Relaxed structures: Sc5GaN6

In Sc5GaN6, one Sc atom in 20 (site 3 of 3) was replaced by Ti or Hf. All runs used one cell of 48 atoms, in which the atoms and the lattice relaxed.

Sc5GaN6 (P-3m1), relaxed in r2SCAN:
{"group": "P-3m1", "cell": {"a": 3.159, "c": 15.327}, "sites": [["Ga", "1b", 0, 0, 0.5], ["N", "2c", 0, 0, 0.2549], ["N", "2d", "1/3", "2/3", 0.085], ["N", "2d", "1/3", "2/3", 0.5768], ["Sc", "1a", 0, 0, 0], ["Sc", "2d", "1/3", "2/3", 0.3401], ["Sc", "2d", "1/3", "2/3", 0.8301]]}

Sc5GaN6 (P-3m1), relaxed in r2SCAN+D3(BJ):
{"group": "P-3m1", "cell": {"a": 3.147, "c": 15.267}, "sites": [["Ga", "1b", 0, 0, 0.5], ["N", "2c", 0, 0, 0.2549], ["N", "2d", "1/3", "2/3", 0.085], ["N", "2d", "1/3", "2/3", 0.5768], ["Sc", "1a", 0, 0, 0], ["Sc", "2d", "1/3", "2/3", 0.3402], ["Sc", "2d", "1/3", "2/3", 0.8301]]}

Ti substituting for Sc (site 3 of 3) in Sc5GaN6 (P-3m1), 1 in 20, relaxed in r2SCAN:
{"group": "P-3m1", "cell": {"a": 6.295, "c": 15.287}, "sites": [["Ga", "1b", 0, 0, 0.5], ["Ga", "3f", 0, 0.5, 0.5], ["N", "2c", 0, 0, 0.2543], ["N", "2d", "1/3", "2/3", 0.0846], ["N", "2d", "1/3", "2/3", 0.5769], ["N", "6i", 0.0016, 0.5008, 0.7466], ["N", "6i", 0.1618, 0.3235, 0.9182], ["N", "6i", 0.1668, 0.3336, 0.4228], ["Sc", "2d", "1/3", "2/3", 0.3394], ["Sc", "2d", "1/3", "2/3", 0.8305], ["Sc", "3e", 0, 0.5, 0], ["Sc", "6i", 0.1664, 0.3329, 0.1688], ["Sc", "6i", 0.1666, 0.3331, 0.6606], ["Ti", "1a", 0, 0, 0]]}

Ti substituting for Sc (site 3 of 3) in Sc5GaN6 (P-3m1), 1 in 20, relaxed in PBEsol:
{"group": "P-3m1", "cell": {"a": 6.261, "c": 15.187}, "sites": [["Ga", "1b", 0, 0, 0.5], ["Ga", "3f", 0, 0.5, 0.5], ["N", "2c", 0, 0, 0.254], ["N", "2d", "1/3", "2/3", 0.0845], ["N", "2d", "1/3", "2/3", 0.5774], ["N", "6i", 0.0016, 0.5008, 0.7468], ["N", "6i", 0.1618, 0.3235, 0.9183], ["N", "6i", 0.1668, 0.3336, 0.4223], ["Sc", "2d", "1/3", "2/3", 0.3391], ["Sc", "2d", "1/3", "2/3", 0.8308], ["Sc", "3e", 0, 0.5, 0], ["Sc", "6i", 0.1665, 0.3329, 0.1687], ["Sc", "6i", 0.1666, 0.3332, 0.6609], ["Ti", "1a", 0, 0, 0]]}

Ti substituting for Sc (site 3 of 3) in Sc5GaN6 (P-3m1), 1 in 20, relaxed in r2SCAN+D3(BJ):
{"group": "P-3m1", "cell": {"a": 6.271, "c": 15.226}, "sites": [["Ga", "1b", 0, 0, 0.5], ["Ga", "3f", 0, 0.5, 0.5], ["N", "2c", 0, 0, 0.2543], ["N", "2d", "1/3", "2/3", 0.0846], ["N", "2d", "1/3", "2/3", 0.5769], ["N", "6i", 0.0016, 0.5008, 0.7466], ["N", "6i", 0.1618, 0.3236, 0.9182], ["N", "6i", 0.1668, 0.3336, 0.4229], ["Sc", "2d", "1/3", "2/3", 0.3394], ["Sc", "2d", "1/3", "2/3", 0.8306], ["Sc", "3e", 0, 0.5, 0], ["Sc", "6i", 0.1665, 0.3329, 0.1689], ["Sc", "6i", 0.1666, 0.3332, 0.6605], ["Ti", "1a", 0, 0, 0]]}

Hf substituting for Sc (site 3 of 3) in Sc5GaN6 (P-3m1), 1 in 20, relaxed in r2SCAN:
{"group": "P-3m1", "cell": {"a": 6.316, "c": 15.335}, "sites": [["Ga", "1b", 0, 0, 0.5], ["Ga", "3f", 0, 0.5, 0.5], ["Hf", "1a", 0, 0, 0], ["N", "2c", 0, 0, 0.2551], ["N", "2d", "1/3", "2/3", 0.0852], ["N", "2d", "1/3", "2/3", 0.5767], ["N", "6i", 0.0007, 0.5004, 0.7455], ["N", "6i", 0.1648, 0.3295, 0.9162], ["N", "6i", 0.1667, 0.3335, 0.4231], ["Sc", "2d", "1/3", "2/3", 0.3405], ["Sc", "2d", "1/3", "2/3", 0.8297], ["Sc", "3e", 0, 0.5, 0], ["Sc", "6i", 0.1666, 0.3332, 0.66], ["Sc", "6i", 0.1675, 0.335, 0.1708]]}

Hf substituting for Sc (site 3 of 3) in Sc5GaN6 (P-3m1), 1 in 20, relaxed in PBEsol:
{"group": "P-3m1", "cell": {"a": 6.282, "c": 15.236}, "sites": [["Ga", "1b", 0, 0, 0.5], ["Ga", "3f", 0, 0.5, 0.5], ["Hf", "1a", 0, 0, 0], ["N", "2c", 0, 0, 0.2549], ["N", "2d", "1/3", "2/3", 0.0851], ["N", "2d", "1/3", "2/3", 0.5772], ["N", "6i", 0.0007, 0.5003, 0.7456], ["N", "6i", 0.165, 0.3301, 0.9161], ["N", "6i", 0.1667, 0.3334, 0.4226], ["Sc", "2d", "1/3", "2/3", 0.3403], ["Sc", "2d", "1/3", "2/3", 0.8299], ["Sc", "3e", 0, 0.5, 0], ["Sc", "6i", 0.1666, 0.3332, 0.6602], ["Sc", "6i", 0.1675, 0.335, 0.1706]]}

Hf substituting for Sc (site 3 of 3) in Sc5GaN6 (P-3m1), 1 in 20, relaxed in r2SCAN+D3(BJ):
{"group": "P-3m1", "cell": {"a": 6.292, "c": 15.275}, "sites": [["Ga", "1b", 0, 0, 0.5], ["Ga", "3f", 0, 0.5, 0.5], ["Hf", "1a", 0, 0, 0], ["N", "2c", 0, 0, 0.2551], ["N", "2d", "1/3", "2/3", 0.0852], ["N", "2d", "1/3", "2/3", 0.5767], ["N", "6i", 0.0007, 0.5003, 0.7454], ["N", "6i", 0.1649, 0.3297, 0.9162], ["N", "6i", 0.1667, 0.3335, 0.4232], ["Sc", "2d", "1/3", "2/3", 0.3406], ["Sc", "2d", "1/3", "2/3", 0.8297], ["Sc", "3e", 0, 0.5, 0], ["Sc", "6i", 0.1666, 0.3332, 0.6599], ["Sc", "6i", 0.1675, 0.335, 0.1708]]}
